Relaxed structures: YSc2GaN4

In YSc2GaN4, every Sc atom was replaced by Al or In. Each began in the structure of YSc2GaN4, and the atoms and the lattice relaxed within its symmetry.

YSc2GaN4 (I4/mmm), unstable to distortion according to a learned potential, relaxed in PBE (VASP):
{"group": "I4/mmm", "cell": {"a": 4.655, "c": 8.917}, "sites": [["Ga", "2b", 0, 0, 0.5], ["N", "4c", 0, 0.5, 0], ["N", "4e", 0, 0, 0.2632], ["Sc", "4d", 0, 0.5, 0.25], ["Y", "2a", 0, 0, 0]]}

YIn2GaN4 (I4/mmm), held on the lattice of YSc2GaN4, relaxed in PBE (VASP):
{"group": "I4/mmm", "cell": {"a": 4.655, "c": 8.917}, "sites": [["Ga", "2b", 0, 0, 0.5], ["In", "4d", 0, 0.5, 0.25], ["N", "4c", 0, 0.5, 0], ["N", "4e", 0, 0, 0.2712], ["Y", "2a", 0, 0, 0]]}
